Crystal record: Hf2Nb5N7 (C2/m)

The starting structure is that of NbN (Fm-3m), with 2/7 of the Nb replaced by Hf in one ordered arrangement.

Method
We optimised the atoms and lattice with plane-wave PBE, keeping the symmetry. For comparison we relaxed it with the machine-learned potential PET-OMAD-S and r2SCAN.

Computing times, on virtual CPUs of a shared Intel Xeon (Granite Rapids) server
Method | k-points | One run
PBE | 11×11×4 | 3.4 min on 2 CPUs
r2SCAN | 11×11×4 | 2.1 min on 4 CPUs
PET-OMAD-S | n/a | under 1 s on 1 CPU
One run is the wall time to compute the 14-atom cell from scratch, at fixed geometry with those k-points, plus any analysis of its bands, orbitals and charges, which differs between methods.

A machine-learned potential finds that this structure, once disturbed, distorts and gains at least 22 meV per atom. The density of states is a broadened average over interpolated bands, and can be 20% or more from the value at the Fermi level itself.

Structure
data_Hf2Nb5N7
_symmetry_space_group_name_H-M 'C2/m'
_symmetry_Int_Tables_number 12
_cell_length_a 10.571
_cell_length_b 3.133
_cell_length_c 9.463
_cell_angle_alpha 90
_cell_angle_beta 96.8
_cell_angle_gamma 90
loop_
_atom_site_label
_atom_site_fract_x
_atom_site_fract_y
_atom_site_fract_z
N1 0.4288 0 0.2219
N2 0.1481 0 0.0708
N3 0.2792 0 0.648
N4 0 0 0.5
Nb1 0 0.5 0
Nb2 0.0727 0 0.2821
Nb3 0.3552 0 0.445
Hf1 0.7905 0 0.146

Properties
Property | Method and value
Formation energy (eV/atom) | PBE gives −1.180, PET-OMAD-S gives −1.411, r2SCAN gives −1.362
Volume per atom (Å³) | PBE gives 11.11, PET-OMAD-S gives 10.76, r2SCAN gives 11.03
Bulk modulus (GPa) | PET-OMAD-S gives 269
Density of states within 0.4 eV of E_F (states/eV per atom) | PBE gives 0.40, r2SCAN gives 0.37

It has no band gap in PBE, and the states at the Fermi level are mainly Nb d.

Stability
At 0 K, PET-OMAD-S finds it unstable, with imaginary vibration at the zone centre (down to 207i cm⁻¹).